Trigonal Mg3AlGaO6 from first principles

Mg3AlGaO6 was built from Mg3InGaO6 (R3m; itself made from Zn3InGaO6 by substitution) by replacing In by Al.

The geometry is from PBEsol (VASP, 520 eV cutoff) under symmetry constraints. Single-point runs followed with r2SCAN (VASP). Values from the machine-learned potential SevenNet-l3i5 follow a separate relaxation.

Computing times, on virtual CPUs of a shared server
Method | k-points | One run
PBEsol (VASP) | 9×9×9 | 3.8 min on 2 CPUs
r2SCAN (VASP) | 9×9×9 | 8.2 min on 4 CPUs
SevenNet-l3i5 | n/a | 1.3 s on 1 CPU
One run is the wall time to compute the 11-atom cell from scratch, at fixed geometry with those k-points, plus any analysis of its bands, orbitals and charges, which differs between methods.

Property | Method and value
Band gap (eV) | PBEsol gives 3.00, r2SCAN gives 3.70
Formation energy (eV/atom) | PBEsol gives −2.560, SevenNet-l3i5 gives −2.464
Volume per atom (Å³) | PBEsol gives 10.87, SevenNet-l3i5 gives 11.15
Bulk modulus (GPa) | SevenNet-l3i5 gives 150
Harmonic-mean electron mass (m_e) | PBEsol gives 0.329

In PBEsol the gap is nearly direct; the valence edge is mainly O p.

At 0 K, SevenNet-l3i5 finds no imaginary vibration in a supercell of 44 atoms.

data_Mg3AlGaO6
_symmetry_space_group_name_H-M 'R3m'
_symmetry_Int_Tables_number 160
_cell_length_a 3.189
_cell_length_b 3.189
_cell_length_c 40.712
_cell_angle_alpha 90
_cell_angle_beta 90
_cell_angle_gamma 120
loop_
_atom_site_label
_atom_site_fract_x
_atom_site_fract_y
_atom_site_fract_z
O1 0 0 0.9148
O2 0 0 0.0874
O3 0 0 0.1848
O4 0 0 0.8028
O5 0 0 0.6905
O6 0 0 0.3128
Mg1 0 0 0.2642
Mg2 0 0 0.7389
Mg3 0 0 0.8664
Ga1 0 0 0.136
Al1 0 0 0.0015

Mg has 4 O at 1.94 to 1.98 Å; Al has 6 O at 2.05 Å; Ga has 5 O at 1.84 to 1.99 Å.